Relaxed structures: Rh3Zn

In Rh3Zn, every Rh atom was replaced by Ru, Pd or Ir. Each began in the structure of Rh3Zn, and the atoms and the lattice relaxed within its symmetry.

Rh3Zn (Pmmm), relaxed in r2SCAN (our DFT code):
{"group": "Pmmm", "cell": {"a": 2.726, "b": 3.751, "c": 5.337}, "sites": [["Rh", "1a", 0, 0, 0], ["Rh", "2t", 0.5, 0.5, 0.2503], ["Zn", "1c", 0, 0, 0.5]]}

Rh3Zn (Pmmm), relaxed in PBEsol (our DFT code):
{"group": "Pmmm", "cell": {"a": 2.707, "b": 3.738, "c": 5.313}, "sites": [["Rh", "1a", 0, 0, 0], ["Rh", "2t", 0.5, 0.5, 0.25], ["Zn", "1c", 0, 0, 0.5]]}

Rh3Zn (Pmmm), relaxed in BEEF-vdW (VASP):
{"group": "Pmmm", "cell": {"a": 2.766, "b": 3.81, "c": 5.418}, "sites": [["Rh", "1a", 0, 0, 0], ["Rh", "2t", 0.5, 0.5, 0.25], ["Zn", "1c", 0, 0, 0.5]]}

Rh3Zn (Pmmm), relaxed in rev-vdW-DF2 (VASP):
{"group": "Pmmm", "cell": {"a": 2.73, "b": 3.767, "c": 5.354}, "sites": [["Rh", "1a", 0, 0, 0], ["Rh", "2t", 0.5, 0.5, 0.2497], ["Zn", "1c", 0, 0, 0.5]]}

Rh3Zn (Pmmm), relaxed in r2SCAN+SOC (our DFT code):
{"group": "Pmmm", "cell": {"a": 2.725, "b": 3.752, "c": 5.337}, "sites": [["Rh", "1a", 0, 0, 0], ["Rh", "2t", 0.5, 0.5, 0.2504], ["Zn", "1c", 0, 0, 0.5]]}

Rh3Zn (Pmmm), relaxed in HSE06 (our DFT code):
{"group": "Pmmm", "cell": {"a": 2.723, "b": 3.717, "c": 5.36}, "sites": [["Rh", "1a", 0, 0, 0], ["Rh", "2t", 0.5, 0.5, 0.2481], ["Zn", "1c", 0, 0, 0.5]]}

Rh3Zn (Pmmm), relaxed in HISS (our DFT code):
{"group": "Pmmm", "cell": {"a": 2.706, "b": 3.719, "c": 5.352}, "sites": [["Rh", "1a", 0, 0, 0], ["Rh", "2t", 0.5, 0.5, 0.2479], ["Zn", "1c", 0, 0, 0.5]]}

Rh3Zn (Pmmm), relaxed in vdW-DF-cx (SIESTA):
{"group": "Pmmm", "cell": {"a": 2.716, "b": 3.757, "c": 5.332}, "sites": [["Rh", "1a", 0, 0, 0], ["Rh", "2t", 0.5, 0.5, 0.2506], ["Zn", "1c", 0, 0, 0.5]]}

Ru3Zn (Pmmm), relaxed in PBEsol (our DFT code) (doubtful: two programs disagree under PBEsol):
{"group": "Pmmm", "cell": {"a": 2.704, "b": 3.797, "c": 5.181}, "sites": [["Ru", "1a", 0, 0, 0], ["Ru", "2t", 0.5, 0.5, 0.2542], ["Zn", "1c", 0, 0, 0.5]]}

Ru3Zn (Pmmm), relaxed in rev-vdW-DF2 (VASP):
{"group": "Pmmm", "cell": {"a": 2.724, "b": 3.827, "c": 5.215}, "sites": [["Ru", "1a", 0, 0, 0], ["Ru", "2t", 0.5, 0.5, 0.2541], ["Zn", "1c", 0, 0, 0.5]]}

Ru3Zn (Pmmm), relaxed in r2SCAN+SOC (our DFT code):
{"group": "Pmmm", "cell": {"a": 2.72, "b": 3.83, "c": 5.177}, "sites": [["Ru", "1a", 0, 0, 0], ["Ru", "2t", 0.5, 0.5, 0.2558], ["Zn", "1c", 0, 0, 0.5]]}

Ru3Zn (Pmmm), relaxed in HSE06 (our DFT code):
{"group": "Pmmm", "cell": {"a": 2.718, "b": 3.88, "c": 5.062}, "sites": [["Ru", "1a", 0, 0, 0], ["Ru", "2t", 0.5, 0.5, 0.2609], ["Zn", "1c", 0, 0, 0.5]]}

Ru3Zn (Pmmm), relaxed in HISS (our DFT code):
{"group": "Pmmm", "cell": {"a": 2.706, "b": 3.896, "c": 5.012}, "sites": [["Ru", "1a", 0, 0, 0], ["Ru", "2t", 0.5, 0.5, 0.2646], ["Zn", "1c", 0, 0, 0.5]]}

Ru3Zn (Pmmm), relaxed in vdW-DF-cx (SIESTA):
{"group": "Pmmm", "cell": {"a": 2.713, "b": 3.812, "c": 5.214}, "sites": [["Ru", "1a", 0, 0, 0], ["Ru", "2t", 0.5, 0.5, 0.2544], ["Zn", "1c", 0, 0, 0.5]]}

Pd3Zn (Pmmm), relaxed in r2SCAN (our DFT code) (doubtful: two programs disagree under PBEsol):
{"group": "Pmmm", "cell": {"a": 2.798, "b": 3.694, "c": 5.622}, "sites": [["Pd", "1a", 0, 0, 0], ["Pd", "2t", 0.5, 0.5, 0.26], ["Zn", "1c", 0, 0, 0.5]]}

Pd3Zn (Pmmm), relaxed in PBEsol (our DFT code) (doubtful: two programs disagree under PBEsol):
{"group": "Pmmm", "cell": {"a": 2.764, "b": 3.727, "c": 5.521}, "sites": [["Pd", "1a", 0, 0, 0], ["Pd", "2t", 0.5, 0.5, 0.2577], ["Zn", "1c", 0, 0, 0.5]]}

Pd3Zn (Pmmm), relaxed in rev-vdW-DF2 (VASP):
{"group": "Pmmm", "cell": {"a": 2.793, "b": 3.755, "c": 5.577}, "sites": [["Pd", "1a", 0, 0, 0], ["Pd", "2t", 0.5, 0.5, 0.2578], ["Zn", "1c", 0, 0, 0.5]]}

Pd3Zn (Pmmm), relaxed in r2SCAN+SOC (our DFT code):
{"group": "Pmmm", "cell": {"a": 2.798, "b": 3.702, "c": 5.608}, "sites": [["Pd", "1a", 0, 0, 0], ["Pd", "2t", 0.5, 0.5, 0.2598], ["Zn", "1c", 0, 0, 0.5]]}

Pd3Zn (Pmmm), relaxed in vdW-DF-cx (SIESTA):
{"group": "Pmmm", "cell": {"a": 2.777, "b": 3.729, "c": 5.549}, "sites": [["Pd", "1a", 0, 0, 0], ["Pd", "2t", 0.5, 0.5, 0.2577], ["Zn", "1c", 0, 0, 0.5]]}

Ir3Zn (Pmmm), relaxed in PBEsol (our DFT code) (doubtful: two programs disagree under PBEsol):
{"group": "Pmmm", "cell": {"a": 2.723, "b": 3.778, "c": 5.391}, "sites": [["Ir", "1a", 0, 0, 0], ["Ir", "2t", 0.5, 0.5, 0.2497], ["Zn", "1c", 0, 0, 0.5]]}

Ir3Zn (Pmmm), relaxed in BEEF-vdW (VASP):
{"group": "Pmmm", "cell": {"a": 2.767, "b": 3.836, "c": 5.481}, "sites": [["Ir", "1a", 0, 0, 0], ["Ir", "2t", 0.5, 0.5, 0.2492], ["Zn", "1c", 0, 0, 0.5]]}

Ir3Zn (Pmmm), relaxed in rev-vdW-DF2 (VASP):
{"group": "Pmmm", "cell": {"a": 2.747, "b": 3.81, "c": 5.436}, "sites": [["Ir", "1a", 0, 0, 0], ["Ir", "2t", 0.5, 0.5, 0.2498], ["Zn", "1c", 0, 0, 0.5]]}

Ir3Zn (Pmmm), relaxed in r2SCAN+SOC (our DFT code):
{"group": "Pmmm", "cell": {"a": 2.735, "b": 3.801, "c": 5.405}, "sites": [["Ir", "1a", 0, 0, 0], ["Ir", "2t", 0.5, 0.5, 0.2502], ["Zn", "1c", 0, 0, 0.5]]}

Ir3Zn (Pmmm), relaxed in HSE06 (our DFT code):
{"group": "Pmmm", "cell": {"a": 2.729, "b": 3.759, "c": 5.427}, "sites": [["Ir", "1a", 0, 0, 0], ["Ir", "2t", 0.5, 0.5, 0.2483], ["Zn", "1c", 0, 0, 0.5]]}

Ir3Zn (Pmmm), relaxed in HISS (our DFT code):
{"group": "Pmmm", "cell": {"a": 2.72, "b": 3.735, "c": 5.415}, "sites": [["Ir", "1a", 0, 0, 0], ["Ir", "2t", 0.5, 0.5, 0.249], ["Zn", "1c", 0, 0, 0.5]]}

Ir3Zn (Pmmm), relaxed in vdW-DF-cx (SIESTA):
{"group": "Pmmm", "cell": {"a": 2.738, "b": 3.773, "c": 5.412}, "sites": [["Ir", "1a", 0, 0, 0], ["Ir", "2t", 0.5, 0.5, 0.2507], ["Zn", "1c", 0, 0, 0.5]]}

Pd3Zn (Pmmm), held on the lattice of Rh3Zn, relaxed in r2SCAN (our DFT code):
{"group": "Pmmm", "cell": {"a": 2.726, "b": 3.751, "c": 5.337}, "sites": [["Pd", "1a", 0, 0, 0], ["Pd", "2t", 0.5, 0.5, 0.257], ["Zn", "1c", 0, 0, 0.5]]}

Pd3Zn (Pmmm), held on the lattice of Rh3Zn, relaxed in PBEsol (our DFT code):
{"group": "Pmmm", "cell": {"a": 2.707, "b": 3.738, "c": 5.312}, "sites": [["Pd", "1a", 0, 0, 0], ["Pd", "2t", 0.5, 0.5, 0.2562], ["Zn", "1c", 0, 0, 0.5]]}

Pd3Zn (Pmmm), held on the lattice of Rh3Zn, relaxed in rev-vdW-DF2 (VASP):
{"group": "Pmmm", "cell": {"a": 2.73, "b": 3.767, "c": 5.354}, "sites": [["Pd", "1a", 0, 0, 0], ["Pd", "2t", 0.5, 0.5, 0.2562], ["Zn", "1c", 0, 0, 0.5]]}

Pd3Zn (Pmmm), held on the lattice of Rh3Zn, relaxed in r2SCAN+SOC (our DFT code):
{"group": "Pmmm", "cell": {"a": 2.725, "b": 3.752, "c": 5.338}, "sites": [["Pd", "1a", 0, 0, 0], ["Pd", "2t", 0.5, 0.5, 0.2569], ["Zn", "1c", 0, 0, 0.5]]}

Pd3Zn (Pmmm), held on the lattice of Rh3Zn, relaxed in HSE06 (our DFT code):
{"group": "Pmmm", "cell": {"a": 2.723, "b": 3.717, "c": 5.361}, "sites": [["Pd", "1a", 0, 0, 0], ["Pd", "2t", 0.5, 0.5, 0.2572], ["Zn", "1c", 0, 0, 0.5]]}

Pd3Zn (Pmmm), held on the lattice of Rh3Zn, relaxed in HISS (our DFT code):
{"group": "Pmmm", "cell": {"a": 2.706, "b": 3.719, "c": 5.352}, "sites": [["Pd", "1a", 0, 0, 0], ["Pd", "2t", 0.5, 0.5, 0.2577], ["Zn", "1c", 0, 0, 0.5]]}

Pd3Zn (Pmmm), held on the lattice of Rh3Zn, relaxed in vdW-DF-cx (SIESTA):
{"group": "Pmmm", "cell": {"a": 2.716, "b": 3.757, "c": 5.332}, "sites": [["Pd", "1a", 0, 0, 0], ["Pd", "2t", 0.5, 0.5, 0.2561], ["Zn", "1c", 0, 0, 0.5]]}
